Relaxed structures: CuAlSe2

Biaxial strain was applied to CuAlSe2 in the (100) plane. Positive strain is tensile. The atoms and the rest of the lattice relaxed, so that the only stress is the imposed one.

CuAlSe2 (I-42d), relaxed in HSE06 (VASP):
{"group": "I-42d", "cell": {"a": 5.63, "c": 11.034}, "sites": [["Al", "4b", 0, 0, 0.5], ["Cu", "4a", 0, 0, 0], ["Se", "8d", 0.2429, 0.75, 0.625]]}

CuAlSe2 (I-42d), relaxed in MS-B86bl (VASP):
{"group": "I-42d", "cell": {"a": 5.614, "c": 11.116}, "sites": [["Al", "4b", 0, 0, 0.5], ["Cu", "4a", 0, 0, 0], ["Se", "8d", 0.2491, 0.75, 0.625]]}

CuAlSe2 (I-42d), relaxed in LDA (SIESTA):
{"group": "I-42d", "cell": {"a": 5.548, "c": 11.02}, "sites": [["Al", "4b", 0, 0, 0.5], ["Cu", "4a", 0, 0, 0], ["Se", "8d", 0.2491, 0.75, 0.125]]}

CuAlSe2 (I-42d), -1.5% biaxial strain in the (100) plane, relaxed in HSE06 (VASP):
{"group": "I2_12_12_1", "cell": {"a": 5.547, "b": 5.728, "c": 10.869}, "sites": [["Al", "4c", 0, 0.25, 0.1257], ["Cu", "4c", 0, 0.25, 0.6241], ["Se", "4a", 0.2446, 0.5, 0.25], ["Se", "4b", 0.25, 0.0081, 0]]}

CuAlSe2 (I-42d), -1.5% biaxial strain in the (100) plane, relaxed in PBEsol (GPAW):
{"group": "I2_12_12_1", "cell": {"a": 5.485, "b": 5.673, "c": 10.881}, "sites": [["Al", "4c", 0, 0.25, 0.1256], ["Cu", "4c", 0, 0.25, 0.6245], ["Se", "4a", 0.2468, 0.5, 0.75], ["Se", "4b", 0.25, 0.0009, 0.5]]}

CuAlSe2 (I-42d), -1.5% biaxial strain in the (100) plane, relaxed in r2SCAN (VASP):
{"group": "I2_12_12_1", "cell": {"a": 5.511, "b": 5.695, "c": 10.873}, "sites": [["Al", "4c", 0, 0.25, 0.1256], ["Cu", "4c", 0, 0.25, 0.6243], ["Se", "4a", 0.2483, 0.5, 0.25], ["Se", "4b", 0.25, 0.0041, 0]]}

CuAlSe2 (I-42d), -1.5% biaxial strain in the (100) plane, relaxed in MS-B86bl (VASP):
{"group": "I2_12_12_1", "cell": {"a": 5.53, "b": 5.71, "c": 10.95}, "sites": [["Al", "4c", 0, 0.25, 0.1259], ["Cu", "4c", 0, 0.25, 0.6236], ["Se", "4a", 0.249, 0.5, 0.75], ["Se", "4b", 0.25, 0.0023, 0]]}

CuAlSe2 (I-42d), -1.5% biaxial strain in the (100) plane, relaxed in LDA (SIESTA):
{"group": "I2_12_12_1", "cell": {"a": 5.465, "b": 5.655, "c": 10.855}, "sites": [["Al", "4c", 0, 0.25, 0.1257], ["Cu", "4c", 0, 0.25, 0.6242], ["Se", "4a", 0.2477, 0.5, 0.75], ["Se", "4b", 0.25, 0.0006, 0]]}

CuAlSe2 (I-42d), +1.5% biaxial strain in the (100) plane, relaxed in HSE06 (VASP):
{"group": "I2_12_12_1", "cell": {"a": 5.535, "b": 5.716, "c": 11.2}, "sites": [["Al", "4c", 0, 0.25, 0.1256], ["Cu", "4c", 0, 0.25, 0.6243], ["Se", "4a", 0.2437, 0, 0.25], ["Se", "4b", 0.25, 0.4913, 0]]}

CuAlSe2 (I-42d), +1.5% biaxial strain in the (100) plane, relaxed in PBEsol (GPAW):
{"group": "I2_12_12_1", "cell": {"a": 5.465, "b": 5.652, "c": 11.212}, "sites": [["Al", "4c", 0, 0.25, 0.1255], ["Cu", "4c", 0, 0.25, 0.6246], ["Se", "4a", 0.2469, 0, 0.75], ["Se", "4b", 0.25, 0.499, 0.5]]}

CuAlSe2 (I-42d), +1.5% biaxial strain in the (100) plane, relaxed in r2SCAN (VASP):
{"group": "I2_12_12_1", "cell": {"a": 5.494, "b": 5.679, "c": 11.205}, "sites": [["Al", "4c", 0, 0.25, 0.1256], ["Cu", "4c", 0, 0.25, 0.6244], ["Se", "4a", 0.2479, 0, 0.25], ["Se", "4b", 0.25, 0.4956, 0]]}

CuAlSe2 (I-42d), +1.5% biaxial strain in the (100) plane, relaxed in MS-B86bl (VASP):
{"group": "I2_12_12_1", "cell": {"a": 5.522, "b": 5.699, "c": 11.283}, "sites": [["Al", "4c", 0, 0.25, 0.1255], ["Cu", "4c", 0, 0.25, 0.6245], ["Se", "4a", 0.25, 0, 0.75], ["Se", "4b", 0.25, 0.4977, 0]]}

CuAlSe2 (I-42d), +1.5% biaxial strain in the (100) plane, relaxed in LDA (SIESTA):
{"group": "I2_12_12_1", "cell": {"a": 5.44, "b": 5.632, "c": 11.186}, "sites": [["Al", "4c", 0, 0.25, 0.1256], ["Cu", "4c", 0, 0.25, 0.6243], ["Se", "4a", 0.2478, 0, 0.75], ["Se", "4b", 0.25, 0.4997, 0]]}

CuAlSe2 (I-42d), +3% biaxial strain in the (100) plane, relaxed in HSE06 (VASP):
{"group": "I2_12_12_1", "cell": {"a": 5.434, "b": 5.8, "c": 11.365}, "sites": [["Al", "4c", 0, 0.25, 0.1261], ["Cu", "4c", 0, 0.25, 0.6238], ["Se", "4a", 0.2444, 0, 0.25], ["Se", "4b", 0.25, 0.4898, 0]]}

CuAlSe2 (I-42d), +3% biaxial strain in the (100) plane, relaxed in PBEsol (GPAW):
{"group": "I2_12_12_1", "cell": {"a": 5.359, "b": 5.736, "c": 11.378}, "sites": [["Al", "4c", 0, 0.25, 0.1258], ["Cu", "4c", 0, 0.25, 0.6243], ["Se", "4a", 0.246, 0, 0.75], ["Se", "4b", 0.25, 0.5, 0.5]]}

CuAlSe2 (I-42d), +3% biaxial strain in the (100) plane, relaxed in r2SCAN (VASP):
{"group": "I2_12_12_1", "cell": {"a": 5.393, "b": 5.763, "c": 11.37}, "sites": [["Al", "4c", 0, 0.25, 0.126], ["Cu", "4c", 0, 0.25, 0.6239], ["Se", "4a", 0.2487, 0, 0.25], ["Se", "4b", 0.25, 0.4944, 0]]}

CuAlSe2 (I-42d), +3% biaxial strain in the (100) plane, relaxed in MS-B86bl (VASP):
{"group": "I2_12_12_1", "cell": {"a": 5.415, "b": 5.783, "c": 11.45}, "sites": [["Al", "4c", 0, 0.25, 0.1258], ["Cu", "4c", 0, 0.25, 0.6245], ["Se", "4a", 0.2495, 0, 0.75], ["Se", "4b", 0.25, 0.4966, 0]]}

CuAlSe2 (I-42d), +3% biaxial strain in the (100) plane, relaxed in LDA (SIESTA):
{"group": "I2_12_12_1", "cell": {"a": 5.328, "b": 5.715, "c": 11.351}, "sites": [["Al", "4c", 0, 0.25, 0.126], ["Cu", "4c", 0, 0.25, 0.624], ["Se", "4a", 0.2466, 0, 0.75], ["Se", "4b", 0.25, 0.4987, 0]]}

CuAlSe2 (I-42d), +3% biaxial strain in the (100) plane, other dimensions held, relaxed in HSE06 (VASP):
{"group": "I2_12_12_1", "cell": {"a": 5.631, "b": 5.8, "c": 11.365}, "sites": [["Al", "4c", 0, 0.25, 0.1255], ["Cu", "4c", 0, 0.25, 0.6245], ["Se", "4a", 0.2408, 0, 0.25], ["Se", "4b", 0.25, 0.4887, 0]]}

CuAlSe2 (I-42d), +3% biaxial strain in the (100) plane, other dimensions held, relaxed in PBEsol (GPAW):
{"group": "I2_12_12_1", "cell": {"a": 5.569, "b": 5.736, "c": 11.378}, "sites": [["Al", "4c", 0, 0.25, 0.1254], ["Cu", "4c", 0, 0.25, 0.6247], ["Se", "4a", 0.2485, 0, 0.75], ["Se", "4b", 0.25, 0.4997, 0]]}

CuAlSe2 (I-42d), +3% biaxial strain in the (100) plane, other dimensions held, relaxed in r2SCAN (VASP):
{"group": "I2_12_12_1", "cell": {"a": 5.595, "b": 5.763, "c": 11.37}, "sites": [["Al", "4c", 0, 0.25, 0.1255], ["Cu", "4c", 0, 0.25, 0.6245], ["Se", "4a", 0.2456, 0, 0.25], ["Se", "4b", 0.25, 0.4935, 0]]}

CuAlSe2 (I-42d), +3% biaxial strain in the (100) plane, other dimensions held, relaxed in MS-B86bl (VASP):
{"group": "I2_12_12_1", "cell": {"a": 5.615, "b": 5.783, "c": 11.45}, "sites": [["Al", "4c", 0, 0.25, 0.1254], ["Cu", "4c", 0, 0.25, 0.625], ["Se", "4a", 0.2475, 0, 0.25], ["Se", "4b", 0.25, 0.4958, 0]]}

CuAlSe2 (I-42d), +3% biaxial strain in the (100) plane, other dimensions held, relaxed in LDA (SIESTA):
{"group": "I2_12_12_1", "cell": {"a": 5.549, "b": 5.715, "c": 11.351}, "sites": [["Al", "4c", 0, 0.25, 0.1255], ["Cu", "4c", 0, 0.25, 0.6245], ["Se", "4a", 0.2491, 0, 0.75], ["Se", "4b", 0.25, 0.4988, 0]]}
